Relaxed structures: Sn3GeO8

In Sn3GeO8, every Sn atom was replaced by Si or Hf. Each began in the structure of Sn3GeO8, and the atoms and the lattice relaxed within its symmetry.

Sn3GeO8 (Pmmm), relaxed in HSE06 (our DFT code):
{"group": "Pmmm", "cell": {"a": 3.114, "b": 6.581, "c": 6.648}, "sites": [["Ge", "1a", 0, 0, 0], ["O", "2m", 0, 0.2931, 0], ["O", "2n", 0, 0.1945, 0.5], ["O", "2s", 0.5, 0, 0.1818], ["O", "2t", 0.5, 0.5, 0.3043], ["Sn", "1d", 0.5, 0, 0.5], ["Sn", "1f", 0.5, 0.5, 0], ["Sn", "1g", 0, 0.5, 0.5]]}

Sn3GeO8 (Pmmm), relaxed in r2SCAN+rVV10 (our DFT code):
{"group": "Pmmm", "cell": {"a": 3.124, "b": 6.567, "c": 6.633}, "sites": [["Ge", "1a", 0, 0, 0], ["O", "2m", 0, 0.2924, 0], ["O", "2n", 0, 0.1948, 0.5], ["O", "2s", 0.5, 0, 0.1824], ["O", "2t", 0.5, 0.5, 0.304], ["Sn", "1d", 0.5, 0, 0.5], ["Sn", "1f", 0.5, 0.5, 0], ["Sn", "1g", 0, 0.5, 0.5]]}

Sn3GeO8 (Pmmm), relaxed in rev-vdW-DF2 (CP2K):
{"group": "Pmmm", "cell": {"a": 3.203, "b": 6.673, "c": 6.745}, "sites": [["Ge", "1a", 0, 0, 0], ["O", "2m", 0, 0.2945, 0], ["O", "2n", 0, 0.1936, 0.5], ["O", "2s", 0.5, 0, 0.1815], ["O", "2t", 0.5, 0.5, 0.3058], ["Sn", "1d", 0.5, 0, 0.5], ["Sn", "1f", 0.5, 0.5, 0], ["Sn", "1g", 0, 0.5, 0.5]]}

Si3GeO8 (Pmmm), relaxed in HSE06 (our DFT code):
{"group": "Pmmm", "cell": {"a": 2.712, "b": 5.982, "c": 6.012}, "sites": [["Ge", "1a", 0, 0, 0], ["O", "2o", 0.5, 0.204, 0], ["O", "2p", 0.5, 0.3076, 0.5], ["O", "2q", 0, 0, 0.3137], ["O", "2r", 0, 0.5, 0.1933], ["Si", "1d", 0.5, 0, 0.5], ["Si", "1f", 0.5, 0.5, 0], ["Si", "1g", 0, 0.5, 0.5]]}

Hf3GeO8 (Pmmm), relaxed in r2SCAN+rVV10 (our DFT code):
{"group": "Pmmm", "cell": {"a": 3.139, "b": 6.662, "c": 6.742}, "sites": [["Ge", "1a", 0, 0, 0], ["Hf", "1d", 0.5, 0, 0.5], ["Hf", "1f", 0.5, 0.5, 0], ["Hf", "1g", 0, 0.5, 0.5], ["O", "2m", 0, 0.2904, 0], ["O", "2n", 0, 0.1951, 0.5], ["O", "2s", 0.5, 0, 0.183], ["O", "2t", 0.5, 0.5, 0.3032]]}

Hf3GeO8 (Pmmm), relaxed in rev-vdW-DF2 (CP2K):
{"group": "Pmmm", "cell": {"a": 3.152, "b": 6.664, "c": 6.732}, "sites": [["Ge", "1a", 0, 0, 0], ["Hf", "1d", 0.5, 0, 0.5], ["Hf", "1f", 0.5, 0.5, 0], ["Hf", "1g", 0, 0.5, 0.5], ["O", "2m", 0, 0.2956, 0], ["O", "2n", 0, 0.1941, 0.5], ["O", "2s", 0.5, 0, 0.1859], ["O", "2t", 0.5, 0.5, 0.3046]]}
